Computed properties of Cd3Y2Pb3 (P-6m2)

This crystal was modelled from Mg3Y2In3 (P-6m2; itself made from Mg3Au by substitution) by replacing Mg by Cd, then replacing In by Pb.

How was it computed?
We optimised the atoms and lattice with plane-wave PBEsol in Quantum ESPRESSO, keeping the symmetry. For comparison we relaxed it with the machine-learned potential PET-OMat-S.

Computing times, on virtual CPUs of a shared server
Method | k-points | One run
PBEsol (Quantum ESPRESSO) | 9×9×5 | 2.2 min on 8 CPUs
r2SCAN (VASP) | 9×9×5 | not given
PET-OMat-S | n/a | under 1 s on 1 CPU
One run is the wall time to compute the 8-atom cell from scratch, at fixed geometry with those k-points, plus any analysis of its bands, orbitals and charges, which differs between methods.

A machine-learned potential finds that this structure, once disturbed, distorts and gains at least 110 meV per atom. The density of states is a broadened average over interpolated bands, and can be 20% or more from the value at the Fermi level itself.

Where are the atoms?
data_Cd3Y2Pb3
_symmetry_space_group_name_H-M 'P-6m2'
_symmetry_Int_Tables_number 187
_cell_length_a 5.09
_cell_length_b 5.09
_cell_length_c 9.737
_cell_angle_alpha 90
_cell_angle_beta 90
_cell_angle_gamma 120
loop_
_atom_site_label
_atom_site_fract_x
_atom_site_fract_y
_atom_site_fract_z
Cd1 0.3333 0.6667 0
Cd2 0.6667 0.3333 0.3271
Y1 0.6667 0.3333 0
Y2 0 0 0.5
Pb1 0.3333 0.6667 0.5
Pb2 0 0 0.1756

What does the calculation predict?
Property | Method and value
Formation energy (eV/atom) | PBEsol gives −0.090, PET-OMat-S gives −0.093
Volume per atom (Å³) | PBEsol gives 27.31, PET-OMat-S gives 29.49
Bulk modulus (GPa) | PET-OMat-S gives 42
Density of states at E_F (states/eV per atom) | PBEsol gives 0.47

It has no band gap in PBEsol, and the states at the Fermi level are mainly Y d and Pb p.

What is known of its stability?
At 0 K, PET-OMat-S finds it unstable, with imaginary vibration at the zone centre (down to 45i cm⁻¹).